Relaxed structures: Pt3Te4

In Pt3Te4, one Pt atom in 12 (next to 3 Pt and 3 Te) was replaced by Ga, Mo or Ag. All runs used one cell of 28 atoms, in which the atoms and the lattice relaxed.

Ga substituting for Pt (next to 3 Pt and 3 Te) in Pt3Te4 (R-3m), 1 in 12, relaxed in r2SCAN:
{"group": "R3m", "cell": {"a": 8.041, "c": 36.984}, "sites": [["Ga", "3a", 0, 0, 0.8501], ["Pt", "3a", 0, 0, 0.0001], ["Pt", "3a", 0, 0, 0.1468], ["Pt", "9b", 0.1667, 0.3335, 0.3334], ["Pt", "9b", 0.167, 0.3339, 0.1862], ["Pt", "9b", 0.1675, 0.3349, 0.4799], ["Te", "3a", 0, 0, 0.296], ["Te", "3a", 0, 0, 0.449], ["Te", "3a", 0, 0, 0.5532], ["Te", "3a", 0, 0, 0.7041], ["Te", "9b", 0.0007, 0.5004, 0.2962], ["Te", "9b", 0.1669, 0.3337, 0.0372], ["Te", "9b", 0.1673, 0.3345, 0.7801], ["Te", "9b", 0.1701, 0.3401, 0.8872]]}

Ga substituting for Pt (next to 3 Pt and 3 Te) in Pt3Te4 (R-3m), 1 in 12, relaxed in PBEsol:
{"group": "R3m", "cell": {"a": 8.021, "c": 35.02}, "sites": [["Ga", "3a", 0, 0, 0.1513], ["Pt", "3a", 0, 0, 0.0001], ["Pt", "3a", 0, 0, 0.8535], ["Pt", "9b", 0, 0.5, 0.1464], ["Pt", "9b", 0.0003, 0.5001, 0.9999], ["Pt", "9b", 0.0003, 0.5002, 0.8536], ["Te", "3a", 0, 0, 0.2942], ["Te", "3a", 0, 0, 0.4449], ["Te", "3a", 0, 0, 0.5543], ["Te", "3a", 0, 0, 0.7059], ["Te", "9b", 0.0001, 0.5, 0.2945], ["Te", "9b", 0.0012, 0.5006, 0.555], ["Te", "9b", 0.0074, 0.5037, 0.4437], ["Te", "9b", 0.1672, 0.3343, 0.0388]]}

Mo substituting for Pt (next to 3 Pt and 3 Te) in Pt3Te4 (R-3m), 1 in 12, relaxed in r2SCAN:
{"group": "R3m", "cell": {"a": 8.022, "c": 37.461}, "sites": [["Mo", "3a", 0, 0, 0.1613], ["Pt", "3a", 0, 0, 0.0004], ["Pt", "3a", 0, 0, 0.8509], ["Pt", "9b", 0.0016, 0.5008, 0.1453], ["Pt", "9b", 0.1669, 0.3339, 0.3335], ["Pt", "9b", 0.1717, 0.3435, 0.1843], ["Te", "3a", 0, 0, 0.2966], ["Te", "3a", 0, 0, 0.4459], ["Te", "3a", 0, 0, 0.5565], ["Te", "3a", 0, 0, 0.7035], ["Te", "9b", 0.0005, 0.5003, 0.7037], ["Te", "9b", 0.0038, 0.5019, 0.5508], ["Te", "9b", 0.1671, 0.3342, 0.6301], ["Te", "9b", 0.1731, 0.3462, 0.7807]]}

Mo substituting for Pt (next to 3 Pt and 3 Te) in Pt3Te4 (R-3m), 1 in 12, relaxed in PBEsol:
{"group": "R3m", "cell": {"a": 8.003, "c": 35.332}, "sites": [["Mo", "3a", 0, 0, 0.8387], ["Pt", "3a", 0, 0, 0], ["Pt", "3a", 0, 0, 0.1486], ["Pt", "9b", 0.0008, 0.5004, 0], ["Pt", "9b", 0.0104, 0.5052, 0.1483], ["Pt", "9b", 0.1673, 0.3347, 0.1886], ["Te", "3a", 0, 0, 0.2948], ["Te", "3a", 0, 0, 0.4411], ["Te", "3a", 0, 0, 0.5566], ["Te", "3a", 0, 0, 0.7053], ["Te", "9b", 0.0006, 0.5003, 0.7053], ["Te", "9b", 0.0144, 0.5072, 0.5546], ["Te", "9b", 0.1673, 0.3346, 0.6281], ["Te", "9b", 0.1685, 0.3369, 0.78]]}

Ag substituting for Pt (next to 3 Pt and 3 Te) in Pt3Te4 (R-3m), 1 in 12, relaxed in r2SCAN:
{"group": "R3m", "cell": {"a": 8.045, "c": 36.983}, "sites": [["Ag", "3a", 0, 0, 0.1473], ["Pt", "3a", 0, 0, 0.0004], ["Pt", "3a", 0, 0, 0.8531], ["Pt", "9b", 0.0004, 0.5002, 0.147], ["Pt", "9b", 0.0007, 0.5004, 0.0001], ["Pt", "9b", 0.1685, 0.337, 0.1872], ["Te", "3a", 0, 0, 0.296], ["Te", "3a", 0, 0, 0.4476], ["Te", "3a", 0, 0, 0.5523], ["Te", "3a", 0, 0, 0.704], ["Te", "9b", 0.0007, 0.5004, 0.5527], ["Te", "9b", 0.0145, 0.5073, 0.4455], ["Te", "9b", 0.1667, 0.3334, 0.6298], ["Te", "9b", 0.1671, 0.3343, 0.0374]]}

Ag substituting for Pt (next to 3 Pt and 3 Te) in Pt3Te4 (R-3m), 1 in 12, relaxed in PBEsol:
{"group": "R3m", "cell": {"a": 8.021, "c": 35.107}, "sites": [["Ag", "3a", 0, 0, 0.1467], ["Pt", "3a", 0, 0, 0.0003], ["Pt", "3a", 0, 0, 0.8536], ["Pt", "9b", 0.0004, 0.5002, 0.1466], ["Pt", "9b", 0.0009, 0.5004, 0], ["Pt", "9b", 0.1682, 0.3364, 0.1875], ["Te", "3a", 0, 0, 0.2943], ["Te", "3a", 0, 0, 0.4455], ["Te", "3a", 0, 0, 0.5547], ["Te", "3a", 0, 0, 0.7055], ["Te", "9b", 0.0004, 0.5002, 0.5547], ["Te", "9b", 0.0127, 0.5063, 0.4437], ["Te", "9b", 0.1667, 0.3335, 0.6282], ["Te", "9b", 0.1671, 0.3342, 0.0389]]}
